Relaxed structures: NaMg4LaBi4

The amount of Te in NaMg4LaBi4 was varied, by putting it in place of one Bi atom (next to 2 La, 4 Mg and 1 Na) in cells of 40, 20 and 10 atoms. In each cell the atoms and the lattice relaxed.

Te substituting for Bi (next to 2 La, 4 Mg and 1 Na) in NaMg4LaBi4 (P2/m), 6.25% Te, relaxed in PBEsol (VASP):
40
Lattice="-7.622 0 -8.2133 7.6301 0 -8.2215 7.6261 -9.5681 -0.0041" pbc="T T T"
Bi 5.808 -7.176 -15.066
Mg 2.818 -2.377 -15.031
Bi 9.464 -9.549 -13.69
Bi 1.849 -4.782 -13.717
Mg 4.817 -4.768 -13.698
Na 7.625 -7.176 -12.319
Na -0.002 -2.395 -12.33
Mg 2.825 -9.554 -10.97
Bi 5.797 -9.558 -10.966
Mg 2.825 -4.799 -10.97
Bi 5.797 -4.794 -10.966
Mg 2.828 -0.053 -10.979
Bi 1.81 -7.176 -9.587
Mg 4.798 -7.176 -9.623
Mg -2.808 -2.375 -9.61
Bi 1.822 -2.401 -9.584
Mg 4.818 -2.409 -9.614
Te 9.544 -7.176 -9.537
La 0.001 -4.776 -8.214
La 7.605 -4.768 -8.225
La -0.021 -0.016 -8.221
La 7.627 -0.008 -8.219
Bi 5.816 -7.176 -6.868
Bi 5.805 -2.403 -6.854
Mg 2.819 -7.176 -6.831
Mg 10.475 -7.176 -6.752
Bi -1.822 -2.381 -6.849
Mg 2.814 -2.407 -6.814
Mg 4.802 -9.553 -5.49
Bi 1.834 -4.803 -5.468
Mg 4.802 -4.8 -5.49
Bi 1.845 -0.002 -5.5
Mg 4.812 -0.016 -5.481
Na 7.62 -7.176 -4.121
Na -0.006 -2.389 -4.112
Mg 2.824 -4.731 -2.761
Bi 5.753 -4.781 -2.743
Bi -1.873 -0.003 -2.739
Mg 4.897 -7.176 -1.401
Bi 1.818 -2.383 -1.367

Te substituting for Bi (next to 2 La, 4 Mg and 1 Na) in NaMg4LaBi4 (P2/m), 12.5% Te, relaxed in PBEsol (VASP):
20
Lattice="-7.5738 4.7972 -0.0018 7.5738 4.7972 0.0018 -0.0028 -4.7972 -8.2382" pbc="T T T"
Bi -1.84 -2.399 -6.851
Mg -4.78 2.399 -6.858
Bi -1.802 2.399 -6.87
Mg 2.783 2.399 -6.752
Mg -2.795 0.022 -5.502
Bi 1.807 -0.023 -5.5
Mg 4.779 -0.022 -5.5
Bi 1.807 4.821 -5.5
Na -0.012 2.399 -4.127
Na 7.554 2.399 -4.111
Bi -1.846 -0.007 -2.752
Mg 2.786 4.741 -2.775
Bi -1.846 4.804 -2.752
Mg -4.787 4.854 -2.777
Mg -2.694 2.399 -1.4
Bi 1.791 2.399 -1.378
Mg 4.769 2.399 -1.386
Te 1.914 7.196 -1.346
La -0.02 4.79 -0.002
La 7.554 4.805 0

Te substituting for Bi (next to 2 La, 4 Mg and 1 Na) in NaMg4LaBi4 (P2/m), 25% Te, relaxed in PBEsol (VASP):
10
Lattice="0 -4.7994 0 -7.4502 0 -0.0007 -0.0012 0 -8.3343" pbc="T T T"
Mg -4.737 -2.4 -6.872
Bi -1.797 -2.4 -6.943
Bi -5.696 0 -5.57
Mg -2.722 0 -5.558
Na -0.032 -2.4 -4.173
Mg -4.743 0 -2.845
Bi -1.821 0 -2.781
Te -5.588 -2.4 -1.372
Mg -2.648 -2.4 -1.389
La -0.021 0 -0.005
